Relaxed structures: ZrCuPb2

In ZrCuPb2, every Cu atom was replaced by Li, Pd or Au. Each began in the structure of ZrCuPb2, and the atoms and the lattice relaxed within its symmetry.

ZrCuPb2 (P4/nmm), relaxed in PBEsol (VASP):
{"group": "P4/nmm", "origin": 2, "cell": {"a": 4.313, "c": 9.095}, "sites": [["Cu", "2a", 0.25, 0.75, 0], ["Pb", "2b", 0.25, 0.75, 0.5], ["Pb", "2c", 0.25, 0.25, 0.1781], ["Zr", "2c", 0.25, 0.25, 0.7684]]}

ZrLiPb2 (P4/nmm), held on the lattice of ZrCuPb2, relaxed in PBEsol (VASP):
{"group": "P4/nmm", "origin": 2, "cell": {"a": 4.313, "c": 9.094}, "sites": [["Li", "2a", 0.25, 0.75, 0], ["Pb", "2b", 0.25, 0.75, 0.5], ["Pb", "2c", 0.25, 0.25, 0.1738], ["Zr", "2c", 0.25, 0.25, 0.7527]]}
